Relaxed structures: ZnSiN2

In ZnSiN2, every Si atom was replaced by Ge or Sn. Each began in the structure of ZnSiN2, and the atoms and the lattice relaxed within its symmetry.

ZnGeN2 (P-6m2), unstable to distortion according to a learned potential, relaxed in r2SCAN+D3(BJ) (VASP):
{"group": "P-6m2", "cell": {"a": 3.23, "c": 5.62}, "sites": [["Ge", "1b", 0, 0, 0.5], ["N", "1d", "1/3", "2/3", 0.5], ["N", "1e", "2/3", "1/3", 0], ["Zn", "1a", 0, 0, 0]]}

ZnGeN2 (P-6m2), unstable to distortion according to a learned potential, relaxed in LDA (Quantum ESPRESSO):
{"group": "P-6m2", "cell": {"a": 3.202, "c": 5.505}, "sites": [["Ge", "1b", 0, 0, 0.5], ["N", "1d", "1/3", "2/3", 0.5], ["N", "1e", "2/3", "1/3", 0], ["Zn", "1a", 0, 0, 0]]}
